Triclinic Cd4Hg4TeS7 from first principles

Cd4Hg4TeS7 was derived from CdHgS2 (I-42d) by replacing 12.5% of the S by Te in an ordered pattern.

How was it computed?
Structure relaxed by HSE06 in the program VASP. Relaxed separately: r2SCAN (VASP).

Computing times, on virtual CPUs of a shared AMD EPYC server
Method | k-points | One run
HSE06 (VASP) | 2×2×2 | 4.7 min on 16 CPUs
r2SCAN (VASP) | 4×4×3 | 3.8 min on 8 CPUs
One run is the wall time to compute the 16-atom cell from scratch, at fixed geometry with those k-points, plus any analysis of its bands, orbitals and charges, which differs between methods. Semilocal runs correct the energies, forces and stresses of HSE06 (VASP) for a coarse k-mesh, and a single run's time leaves them out.

Spin-orbit coupling is left out of the properties listed below, though the crystal holds Hg and Te. The formation energy's elemental references include the S8 molecule. The HSE06 k-mesh is coarse, which can put its gap about 0.05 eV off.

Where are the atoms?
The crystal is triclinic (P1). Its primitive cell in POSCAR format:
Cd4Hg4TeS7
1.0
-2.9914 2.9946 -5.9953
2.9946 -2.9944 -5.9968
-5.9887 -5.9917 0.0017
Te S Cd Hg
1 7 4 4
Direct
0.6209 0.629 0.7542
0.1239 0.1253 0.2507
0.6282 0.122 0.4936
0.1238 0.6249 0.0061
0.1255 0.1243 0.7478
0.6278 0.6235 0.2494
0.6269 0.1229 0.0051
0.1237 0.6263 0.4923
0.4937 0.032 0.7488
0.997 0.4973 0.2494
0.4904 0.489 0.0214
0.0016 0.9991 0.499
0.0203 0.4977 0.7479
0.4969 0.9936 0.2492
0.0039 0.0003 0.9987
0.4955 0.4927 0.4865

What is known of its stability?
At 0 K, the machine-learned potential PET-OMat-S finds no imaginary vibration at the zone centre. Its HSE06 energy of mixing from CdHgS2 and CdHgTe2 in the I-42d structure is +15 meV/atom.

What does the calculation predict?
Method | Band gap (eV) | Formation energy (eV/atom) | Volume per atom (Å³)
HSE06 | 1.00 | −0.457 | 26.88
r2SCAN | 0.44 | −0.463 | 26.87

In HSE06 the gap is direct in this ordered cell; the conduction edge is mainly Hg s, S s and Cd s. PBEsol in the program VASP disagrees on the band gap, giving 0.04 eV.